Hexagonal WNb2S4Se2 from first principles

This crystal was derived from WMo2S4Se2 (P-6m2) by replacing Mo by Ta, then replacing Ta by Nb.

We optimised the atoms and lattice with plane-wave r2SCAN+D3(BJ) in VASP, keeping the symmetry. We then ran the hybrid HSE06+D3(BJ) (VASP) on the result.

Computing times, on virtual CPUs of a shared Intel Xeon server
Method | k-points | One run
r2SCAN+D3(BJ) (VASP) | 11×11×2 | not given
r2SCAN+D3(BJ) (GPAW) | 11×11×2 | 2.1 min on 6 CPUs
mBEEF (VASP) | 11×11×2 | not given
HSE06+D3(BJ) (VASP) | 10×10×2 | not given
PBEsol+DMFT (w2dynamics) | 12×12×2 | not given
One run is the wall time to compute the 9-atom cell from scratch, at fixed geometry with those k-points, plus any analysis of its bands, orbitals and charges, which differs between methods. HSE06+D3(BJ) (VASP) takes its exact exchange from every second k-point along each axis. DMFT's k-points and times are for primitive cells, which can have fewer atoms, and one run covers its bands and all the iterations of its loop.

A machine-learned potential finds that this structure, once disturbed, distorts and gains at least 13 meV per atom. The formation energy's elemental references include the S8 molecule. HSE06+D3(BJ) tends to make a metal's bands too wide and its moments too large, so a GGA is often nearer to measurement. The density of states is a broadened average over interpolated bands, and can be 20% or more from the value at the Fermi level itself.

Property | Method and value
Formation energy (eV/atom) | r2SCAN+D3(BJ) gives −1.046
Volume per atom (Å³) | r2SCAN+D3(BJ) gives 20.19
Density of states at E_F (states/eV per atom) | r2SCAN+D3(BJ) gives 0.65, HSE06+D3(BJ) gives 0.46

It has no band gap in r2SCAN+D3(BJ), and the states at the Fermi level are mainly Nb d. It has none in HSE06+D3(BJ) either. Dynamical mean-field theory (PBEsol+DMFT in w2dynamics; U = 3 eV and J = 0.48 eV on Nb d; a static U of 3 eV on S p and 3 eV on Se p) describes the paramagnet at 600 K. Such results depend on U and J, and some true Mott insulators stay metals. The paramagnet is a Fermi liquid. It has a mass enhancement of 1.1 and no large unscreened d moment.

data_WNb2S4Se2
_symmetry_space_group_name_H-M 'P-6m2'
_symmetry_Int_Tables_number 187
_cell_length_a 3.321
_cell_length_b 3.321
_cell_length_c 19.025
_cell_angle_alpha 90
_cell_angle_beta 90
_cell_angle_gamma 120
loop_
_atom_site_label
_atom_site_fract_x
_atom_site_fract_y
_atom_site_fract_z
S1 0.6667 0.3333 0.2479
S2 0.6667 0.3333 0.4113
Se1 0 0 0.0871
Nb1 0 0 0.33
W1 0.6667 0.3333 0